ZrSi4CGe4 (R3m)

This crystal was built from SnSi4CGe4 (R3m; itself made from SiGe by substitution) by replacing Sn by Pb, then replacing Pb by Zr.

Method
We optimised the atoms and lattice with plane-wave rev-vdW-DF2 in Quantum ESPRESSO, keeping the symmetry.

Computing times, on virtual CPUs of a shared server
Method | k-points | One run
rev-vdW-DF2 (Quantum ESPRESSO) | 10×10×10 | 3.1 min on 16 CPUs
MS2 (VASP) | 10×10×10 | not given
One run is the wall time to compute the 10-atom cell from scratch, at fixed geometry with those k-points, plus any analysis of its bands, orbitals and charges, which differs between methods.

The cell's proportions changed by 22% as it relaxed. A machine-learned potential finds that this structure, once disturbed, distorts and gains at least 54 meV per atom. The density of states is a broadened average over interpolated bands, and can be 20% or more from the value at the Fermi level itself. The formation energy's elemental references include diamond-cubic C.

Structure
The crystal is trigonal (R3m). Its primitive cell in extended XYZ format, in Å:
10
Lattice="-3.7342 0 0 1.8671 -3.2339 0 1.8671 1.078 16.2575" pbc="T T T"
C 0 -2.156 9.536
Si 0 -2.156 16.111
Si 1.867 -1.078 12.811
Si 0 0 9.506
Si -1.867 -1.078 3.168
Ge 1.867 -1.078 15.201
Ge 0 0 11.922
Ge -1.867 -1.078 5.518
Ge 0 0 2.248
Zr 0 -2.156 7.46

Properties
Method | Formation energy (eV/atom) | Volume per atom (Å³) | Density of states at E_F (states/eV per atom)
rev-vdW-DF2 | 0.250 | 19.63 | 0.47

It has no band gap in rev-vdW-DF2, and the states at the Fermi level are mainly Ge p and Zr d. The tight-binding model GFN1-xTB has no result, as it failed a test of convergence.

Stability
In rev-vdW-DF2 it is unstable against its elements.